Relaxed structures: Ga4P2AsSb

In Ga4P2AsSb, every Ga atom was replaced by Al or In. Each began in the structure of Ga4P2AsSb, and the atoms and the lattice relaxed within its symmetry.

Ga4P2AsSb (P3m1), relaxed in HSE06 (VASP):
{"group": "P3m1", "cell": {"a": 4.002, "c": 13.235}, "sites": [["As", "1b", "1/3", "2/3", 0.6867], ["Ga", "1b", "1/3", "2/3", 0.5002], ["Ga", "1b", "1/3", "2/3", 0.9857], ["Ga", "1c", "2/3", "1/3", 0.2658], ["Ga", "1c", "2/3", "1/3", 0.7499], ["P", "1c", "2/3", "1/3", 0.4444], ["P", "1c", "2/3", "1/3", 0.9298], ["Sb", "1b", "1/3", "2/3", 0.1856]]}

Ga4P2AsSb (P3m1), relaxed in LDA (SIESTA):
{"group": "P3m1", "cell": {"a": 3.978, "c": 13.13}, "sites": [["As", "1b", "1/3", "2/3", 0.6869], ["Ga", "1b", "1/3", "2/3", 0.5001], ["Ga", "1b", "1/3", "2/3", 0.9846], ["Ga", "1c", "2/3", "1/3", 0.2666], ["Ga", "1c", "2/3", "1/3", 0.7499], ["P", "1c", "2/3", "1/3", 0.4451], ["P", "1c", "2/3", "1/3", 0.93], ["Sb", "1b", "1/3", "2/3", 0.1848]]}

Al4P2AsSb (P3m1), relaxed in r2SCAN (our DFT code):
{"group": "P3m1", "cell": {"a": 4.017, "c": 13.262}, "sites": [["Al", "1b", "1/3", "2/3", 0.5008], ["Al", "1b", "1/3", "2/3", 0.9838], ["Al", "1c", "2/3", "1/3", 0.267], ["Al", "1c", "2/3", "1/3", 0.7495], ["As", "1b", "1/3", "2/3", 0.687], ["P", "1c", "2/3", "1/3", 0.4463], ["P", "1c", "2/3", "1/3", 0.9294], ["Sb", "1b", "1/3", "2/3", 0.1841]]}

Al4P2AsSb (P3m1), relaxed in PBEsol (our DFT code):
{"group": "P3m1", "cell": {"a": 4.01, "c": 13.224}, "sites": [["Al", "1b", "1/3", "2/3", 0.5005], ["Al", "1b", "1/3", "2/3", 0.9835], ["Al", "1c", "2/3", "1/3", 0.2671], ["Al", "1c", "2/3", "1/3", 0.7497], ["As", "1b", "1/3", "2/3", 0.687], ["P", "1c", "2/3", "1/3", 0.4466], ["P", "1c", "2/3", "1/3", 0.9298], ["Sb", "1b", "1/3", "2/3", 0.1838]]}

Al4P2AsSb (P3m1), relaxed in HSE06 (VASP):
{"group": "P3m1", "cell": {"a": 4.013, "c": 13.239}, "sites": [["Al", "1b", "1/3", "2/3", 0.5006], ["Al", "1b", "1/3", "2/3", 0.9836], ["Al", "1c", "2/3", "1/3", 0.2671], ["Al", "1c", "2/3", "1/3", 0.7496], ["As", "1b", "1/3", "2/3", 0.687], ["P", "1c", "2/3", "1/3", 0.4464], ["P", "1c", "2/3", "1/3", 0.9295], ["Sb", "1b", "1/3", "2/3", 0.1843]]}

Al4P2AsSb (P3m1), relaxed in LDA (SIESTA):
{"group": "P3m1", "cell": {"a": 3.998, "c": 13.183}, "sites": [["Al", "1b", "1/3", "2/3", 0.5004], ["Al", "1b", "1/3", "2/3", 0.9838], ["Al", "1c", "2/3", "1/3", 0.2668], ["Al", "1c", "2/3", "1/3", 0.7497], ["As", "1b", "1/3", "2/3", 0.687], ["P", "1c", "2/3", "1/3", 0.4463], ["P", "1c", "2/3", "1/3", 0.9299], ["Sb", "1b", "1/3", "2/3", 0.1841]]}

In4P2AsSb (P3m1), relaxed in PBEsol (our DFT code):
{"group": "P3m1", "cell": {"a": 4.294, "c": 14.156}, "sites": [["As", "1b", "1/3", "2/3", 0.687], ["In", "1b", "1/3", "2/3", 0.5003], ["In", "1b", "1/3", "2/3", 0.9847], ["In", "1c", "2/3", "1/3", 0.2661], ["In", "1c", "2/3", "1/3", 0.7495], ["P", "1c", "2/3", "1/3", 0.4458], ["P", "1c", "2/3", "1/3", 0.9305], ["Sb", "1b", "1/3", "2/3", 0.184]]}

In4P2AsSb (P3m1), relaxed in HSE06 (VASP):
{"group": "P3m1", "cell": {"a": 4.309, "c": 14.206}, "sites": [["As", "1b", "1/3", "2/3", 0.6869], ["In", "1b", "1/3", "2/3", 0.5003], ["In", "1b", "1/3", "2/3", 0.9858], ["In", "1c", "2/3", "1/3", 0.2652], ["In", "1c", "2/3", "1/3", 0.7496], ["P", "1c", "2/3", "1/3", 0.4451], ["P", "1c", "2/3", "1/3", 0.9305], ["Sb", "1b", "1/3", "2/3", 0.1847]]}

In4P2AsSb (P3m1), relaxed in LDA (SIESTA):
{"group": "P3m1", "cell": {"a": 4.275, "c": 14.093}, "sites": [["As", "1b", "1/3", "2/3", 0.6869], ["In", "1b", "1/3", "2/3", 0.5003], ["In", "1b", "1/3", "2/3", 0.9854], ["In", "1c", "2/3", "1/3", 0.2655], ["In", "1c", "2/3", "1/3", 0.7496], ["P", "1c", "2/3", "1/3", 0.4454], ["P", "1c", "2/3", "1/3", 0.9307], ["Sb", "1b", "1/3", "2/3", 0.1841]]}

Al4P2AsSb (P3m1), held on the lattice of Ga4P2AsSb, relaxed in r2SCAN (our DFT code):
{"group": "P3m1", "cell": {"a": 3.999, "c": 13.229}, "sites": [["Al", "1b", "1/3", "2/3", 0.5009], ["Al", "1b", "1/3", "2/3", 0.9838], ["Al", "1c", "2/3", "1/3", 0.2671], ["Al", "1c", "2/3", "1/3", 0.7496], ["As", "1b", "1/3", "2/3", 0.6869], ["P", "1c", "2/3", "1/3", 0.4463], ["P", "1c", "2/3", "1/3", 0.9294], ["Sb", "1b", "1/3", "2/3", 0.1839]]}

Al4P2AsSb (P3m1), held on the lattice of Ga4P2AsSb, relaxed in PBEsol (our DFT code):
{"group": "P3m1", "cell": {"a": 3.99, "c": 13.18}, "sites": [["Al", "1b", "1/3", "2/3", 0.5005], ["Al", "1b", "1/3", "2/3", 0.9834], ["Al", "1c", "2/3", "1/3", 0.2673], ["Al", "1c", "2/3", "1/3", 0.7497], ["As", "1b", "1/3", "2/3", 0.6869], ["P", "1c", "2/3", "1/3", 0.4467], ["P", "1c", "2/3", "1/3", 0.9298], ["Sb", "1b", "1/3", "2/3", 0.1835]]}

Al4P2AsSb (P3m1), held on the lattice of Ga4P2AsSb, relaxed in HSE06 (VASP):
{"group": "P3m1", "cell": {"a": 4.001, "c": 13.235}, "sites": [["Al", "1b", "1/3", "2/3", 0.5007], ["Al", "1b", "1/3", "2/3", 0.9836], ["Al", "1c", "2/3", "1/3", 0.2673], ["Al", "1c", "2/3", "1/3", 0.7497], ["As", "1b", "1/3", "2/3", 0.6869], ["P", "1c", "2/3", "1/3", 0.4464], ["P", "1c", "2/3", "1/3", 0.9294], ["Sb", "1b", "1/3", "2/3", 0.1841]]}

Al4P2AsSb (P3m1), held on the lattice of Ga4P2AsSb, relaxed in LDA (SIESTA):
{"group": "P3m1", "cell": {"a": 3.979, "c": 13.128}, "sites": [["Al", "1b", "1/3", "2/3", 0.5004], ["Al", "1b", "1/3", "2/3", 0.9837], ["Al", "1c", "2/3", "1/3", 0.267], ["Al", "1c", "2/3", "1/3", 0.7498], ["As", "1b", "1/3", "2/3", 0.6869], ["P", "1c", "2/3", "1/3", 0.4465], ["P", "1c", "2/3", "1/3", 0.9299], ["Sb", "1b", "1/3", "2/3", 0.1838]]}
